Relaxed structures: Pd6InBi2

The outermost plane of Pd on both faces of a (10-10) film of Pd6InBi2 was replaced by Ni, Zn or Ag. The film has 18 atoms in its cell. They relaxed, at the in-plane lattice that an earlier step gave it.

A (10-10) film of Pd6InBi2, about 13 Å thick (on the ordered crystal's own axes), relaxed in PBEsol:
18
Lattice="7.5222 0 0 0 3.2314 0 0 0 24.2968" pbc="T T F"
Bi 7.505 1.616 6.614
Pd 5.142 0 6.692
Pd 2.762 1.616 7.047
Pd 0.949 0 8.776
In 3.715 0 8.948
Pd 5.94 1.616 8.874
Pd 2.675 1.616 10.83
Bi 0.012 1.616 11.004
Pd 5.149 0 11.294
Pd 1.388 0 13.003
Bi 3.773 1.616 13.293
Pd 6.436 1.616 13.467
In 7.476 0 15.348
Pd 2.179 1.616 15.423
Pd 4.711 0 15.521
Pd 6.523 1.616 17.25
Pd 1.381 0 17.605
Bi 3.744 1.616 17.683

A (10-10) film of Pd6InBi2, about 13 Å thick (on the ordered crystal's own axes), with Ni for the outermost Pd, relaxed in PBEsol:
18
Lattice="7.5222 0 0 0 3.2314 0 0 0 24.0679" pbc="T T F"
Bi 7.463 1.616 6.472
Ni 5.201 0 6.761
Pd 2.914 1.616 6.911
Pd 0.938 0 8.611
Pd 5.895 1.616 8.732
In 3.68 0 8.864
Pd 2.645 1.616 10.737
Bi 7.505 1.616 10.866
Pd 5.131 0 11.181
Pd 1.37 0 12.886
Bi 3.744 1.616 13.202
Pd 6.406 1.616 13.33
In 7.441 0 15.204
Pd 2.134 1.616 15.336
Pd 4.699 0 15.457
Pd 6.675 1.616 17.157
Ni 1.44 0 17.307
Bi 3.702 1.616 17.596

A (10-10) film of Pd6InBi2, about 13 Å thick (on the ordered crystal's own axes), with Zn for the outermost Pd, relaxed in PBEsol:
18
Lattice="7.5222 0 0 0 3.2314 0 0 0 24.0679" pbc="T T F"
Bi 0.493 1.616 6.29
Zn 5.015 0 6.434
Pd 3.132 1.616 7.02
Pd 5.956 1.616 8.163
Pd 1.005 0 8.571
In 3.785 0 9.063
Pd 2.443 1.616 10.725
Bi 7.18 1.616 10.682
Pd 4.841 0 11.474
Pd 1.08 0 12.594
Pd 6.204 1.616 13.343
Bi 3.419 1.616 13.386
In 0.024 0 15.005
Pd 4.766 0 15.497
Pd 2.195 1.616 15.905
Pd 6.894 1.616 17.048
Zn 1.254 0 17.634
Bi 4.254 1.616 17.778

A (10-10) film of Pd6InBi2, about 13 Å thick (on the ordered crystal's own axes), with Ag for the outermost Pd, relaxed in PBEsol:
18
Lattice="7.5222 0 0 0 3.2314 0 0 0 24.0679" pbc="T T F"
Ag 5.09 0 6.43
Bi 0.183 1.616 6.419
Pd 2.849 1.616 6.972
Pd 0.943 0 8.645
Pd 5.936 1.616 8.602
In 3.708 0 8.905
Pd 2.598 1.616 10.737
Bi 7.443 1.616 10.848
Pd 5.098 0 11.195
Pd 1.337 0 12.873
Bi 3.682 1.616 13.22
Pd 6.36 1.616 13.331
In 7.469 0 15.163
Pd 4.705 0 15.423
Pd 2.175 1.616 15.465
Pd 6.61 1.616 17.096
Ag 1.329 0 17.637
Bi 3.944 1.616 17.649
